Relaxed structures: LiCO2

In LiCO2, every O atom was replaced by S or Se. Each began in the structure of LiCO2, and the atoms and the lattice relaxed within its symmetry.

LiCO2 (P21/c), relaxed in PBEsol (VASP):
{"group": "P2_1/c", "cell": {"a": 3.203, "b": 4.798, "c": 9.749, "beta": 95.29}, "sites": [["C", "4e", 0.1171, 0.5538, 0.568], ["Li", "4e", 0.243, 0.5508, 0.8616], ["O", "4e", 0.1239, 0.1042, 0.1715], ["O", "4e", 0.2837, 0.7069, 0.0629]]}

LiCO2 (P21/c), relaxed in LDA (SIESTA):
{"group": "P2_1/c", "cell": {"a": 3.07, "b": 4.746, "c": 9.514, "beta": 92.9}, "sites": [["C", "4e", 0.1215, 0.5514, 0.5686], ["Li", "4e", 0.2719, 0.5588, 0.8587], ["O", "4e", 0.1424, 0.1168, 0.1718], ["O", "4e", 0.2842, 0.7038, 0.0646]]}

LiCS2 (P21/c), relaxed in PBEsol (VASP):
{"group": "P2_1/c", "cell": {"a": 3.669, "b": 7.345, "c": 9.985, "beta": 90.93}, "sites": [["C", "4e", 0.0756, 0.5601, 0.4465], ["Li", "4e", 0.4487, 0.7414, 0.7321], ["S", "4e", 0.0049, 0.007, 0.2184], ["S", "4e", 0.333, 0.7414, 0.4853]]}

LiCS2 (P21/c), relaxed in LDA (SIESTA):
{"group": "P2_1/c", "cell": {"a": 3.578, "b": 7.077, "c": 9.887, "beta": 90.94}, "sites": [["C", "4e", 0.0755, 0.5627, 0.4458], ["Li", "4e", 0.4745, 0.7441, 0.73], ["S", "4e", 0.008, 0.0054, 0.2219], ["S", "4e", 0.3456, 0.7484, 0.984]]}
